Relaxed structures: Si6Ge3CSn2

In Si6Ge3CSn2, one Ge atom in 12 (next to 1 Ge, 1 Si and 2 Sn) was replaced by As or Sb. All runs used one cell of 48 atoms, in which the atoms and the lattice relaxed.

As substituting for Ge (next to 1 Ge, 1 Si and 2 Sn) in Si6Ge3CSn2 (P1), 1 in 12, relaxed in PBEsol:
48
Lattice="8.7407 1.9392 -4.8954 1.7952 -1.9439 9.8721 6.4301 -9.7164 0.0275" pbc="T T T"
Si 8.063 -0.015 -3.78
C 12.385 -5.812 -3.194
Si 11.923 -7.436 -2.191
Si 11.965 -4.196 -2.139
Sn 9.393 -3.884 -1.681
Sn 9.453 -7.807 -1.644
Sn 9.435 -0.026 -1.641
Ge 14.994 -7.845 -0.174
As 8.577 -5.866 -0.198
Si 6.216 -5.813 -0.052
Si 12.66 -7.773 -0.011
Si 6.407 -1.951 0.029
Ge 8.889 -1.944 0.025
Ge 2.467 0.002 -0.006
Si 12.852 -3.89 0.062
Si 5.5 -7.77 1.13
Si 5.476 0.007 1.131
Si 12.211 -5.843 1.166
Si 5.774 -3.896 1.153
C 10.051 -1.93 1.737
C 3.625 0 1.709
Ge 9.95 -5.818 1.825
Ge 3.502 -3.876 1.757
Si 9.573 -3.557 2.724
Si 3.164 -1.632 2.707
Si 9.614 -8.096 2.781
Si 9.619 -0.298 2.781
Sn 7.052 -7.828 3.269
Sn 13.542 -5.81 3.346
Sn 7.115 -3.884 3.309
Sn 7.051 -0.04 3.257
Ge 6.244 -1.977 4.73
Ge 12.669 -3.901 4.763
Ge 6.592 -5.836 4.929
Si 10.333 -3.883 4.907
Si 3.911 -1.928 4.891
Si 10.538 -7.774 4.973
Ge 13.023 -7.772 4.955
Si 10.523 -0.018 4.977
Si 9.862 -9.71 6.088
Si 9.58 -5.827 6.071
Si 3.16 -3.869 6.051
Ge 7.601 -9.699 6.703
C 7.734 -5.813 6.657
Ge 7.595 -1.92 6.709
Si 7.271 -7.45 7.634
Si 7.304 -4.181 7.702
Sn 4.736 -3.909 8.173

Sb substituting for Ge (next to 1 Ge, 1 Si and 2 Sn) in Si6Ge3CSn2 (P1), 1 in 12, relaxed in PBEsol:
48
Lattice="8.7723 1.9432 -4.9051 1.8045 -1.9472 9.8967 6.4547 -9.7447 0.027" pbc="T T T"
Si 8.119 -0.011 -3.772
C 12.415 -5.85 -3.19
Si 11.978 -7.489 -2.202
Si 12.021 -4.203 -2.152
Sn 9.459 -3.802 -1.76
Sn 9.522 -7.946 -1.706
Sn 9.466 0.035 -1.614
Ge 15.038 -7.817 -0.155
Sb 8.607 -5.889 -0.186
Si 12.696 -7.796 -0.008
Si 6.093 -5.821 -0.04
Si 6.443 -1.952 0.021
Ge 8.934 -1.915 0.014
Ge 2.478 -0.04 0.001
Si 12.894 -3.904 0.064
Si 5.493 -7.802 1.14
Si 5.5 0.005 1.138
Si 12.258 -5.863 1.172
Si 5.775 -3.879 1.16
C 10.094 -1.926 1.737
C 3.645 0 1.718
Ge 3.506 -3.871 1.757
Ge 10.05 -5.824 1.96
Si 3.165 -1.631 2.713
Si 9.661 -8.133 2.815
Si 9.615 -3.533 2.755
Si 9.654 -0.295 2.788
Sn 7.083 -7.827 3.269
Sn 13.597 -5.862 3.336
Sn 7.145 -3.892 3.305
Sn 7.079 -0.049 3.267
Ge 6.272 -1.99 4.738
Ge 12.723 -3.962 4.768
Ge 6.615 -5.838 4.936
Si 10.385 -3.874 4.926
Si 3.931 -1.945 4.887
Si 10.582 -7.81 5.005
Ge 13.074 -7.812 4.973
Si 10.564 -0.015 4.99
Si 9.899 -9.762 6.091
Si 9.611 -5.83 6.061
Si 3.178 -3.879 6.069
Ge 7.639 -9.718 6.724
C 7.767 -5.82 6.668
Ge 7.65 -1.939 6.708
Si 7.284 -7.462 7.638
Si 7.333 -4.19 7.719
Sn 4.755 -3.96 8.204
